Relaxed structures: CuAg4

In CuAg4, a fraction x of the Cu atoms was replaced by Zn. Every composition used one cell of 15 atoms with 3 of these sites, and the atoms and the lattice relaxed.

ZnCu2Ag12 (Immm), relaxed in PBEsol (doubtful: the k-mesh, or the interpolation on it, may be too coarse):
{"group": "Immm", "cell": {"a": 3.915, "b": 8.513, "c": 14.234}, "sites": [["Ag", "4i", 0, 0, 0.1982], ["Ag", "4i", 0, 0, 0.405], ["Ag", "8l", 0, 0.3316, 0.4044], ["Ag", "8l", 0, 0.3337, 0.1975], ["Cu", "4g", 0, 0.3373, 0], ["Zn", "2a", 0, 0, 0]]}

Zn2CuAg12 (Immm), relaxed in PBEsol (doubtful: the k-mesh, or the interpolation on it, may be too coarse):
{"group": "Immm", "cell": {"a": 3.941, "b": 8.546, "c": 14.232}, "sites": [["Ag", "4j", 0, 0.5, 0.1981], ["Ag", "4j", 0, 0.5, 0.404], ["Ag", "8l", 0, 0.1647, 0.404], ["Ag", "8l", 0, 0.167, 0.1982], ["Cu", "2d", 0, 0.5, 0], ["Zn", "4g", 0, 0.1752, 0]]}

ZnAg4 (Immm), relaxed in r2SCAN (doubtful: the k-mesh, or the interpolation on it, may be too coarse):
{"group": "Immm", "cell": {"a": 2.883, "b": 3.991, "c": 14.473}, "sites": [["Ag", "4i", 0, 0, 0.1986], ["Ag", "4i", 0, 0, 0.404], ["Zn", "2a", 0, 0, 0]]}
